Sc4CdSnC2 (P-6m2)

This crystal was built from Zr4CdSnC2 (P-6m2; itself made from Zr2TlC by substitution) by replacing Zr by Sc.

How was it computed?
VASP relaxed the cell in LDA, with PBE PAW potentials (C, Sc_sv, Cd, Sn_d), a 520 eV cutoff, Gaussian smearing of 0.1 eV. A copy was also relaxed with the machine-learned potential SevenNet-l3i5.

Computing times, on virtual CPUs of a shared server
Method | k-points | One run
LDA (VASP) | 13×13×3 | 3.5 min on 1 CPU
TPSS (VASP) | 13×13×3 | 15 min on 4 CPUs
SevenNet-l3i5 | n/a | under 1 s on 1 CPU
One run is the wall time to compute the 8-atom cell from scratch, at fixed geometry with those k-points, plus any analysis of its bands, orbitals and charges, which differs between methods.

The density of states is a broadened average over interpolated bands, and can be 20% or more from the value at the Fermi level itself. The formation energy's elemental references include diamond-cubic C.

What does the calculation predict?
Property | Method and value
Formation energy (eV/atom) | LDA gives −0.610, SevenNet-l3i5 gives −0.581
Volume per atom (Å³) | LDA gives 17.35, SevenNet-l3i5 gives 18.53
Bulk modulus (GPa) | SevenNet-l3i5 gives 81
Density of states at E_F (states/eV per atom) | LDA gives 0.70

It has no band gap in LDA, and the states at the Fermi level are mainly Sc d.

What is known of its stability?
At 0 K, SevenNet-l3i5 finds no imaginary vibration in a supercell of 32 atoms.

Where are the atoms?
data_Sc4CdSnC2
_symmetry_space_group_name_H-M 'P-6m2'
_symmetry_Int_Tables_number 187
_cell_length_a 3.277
_cell_length_b 3.277
_cell_length_c 14.925
_cell_angle_alpha 90
_cell_angle_beta 90
_cell_angle_gamma 120
loop_
_atom_site_label
_atom_site_fract_x
_atom_site_fract_y
_atom_site_fract_z
C1 0.3333 0.6667 0.2539
Sc1 0.6667 0.3333 0.3348
Sc2 0 0 0.1729
Cd1 0.6667 0.3333 0
Sn1 0 0 0.5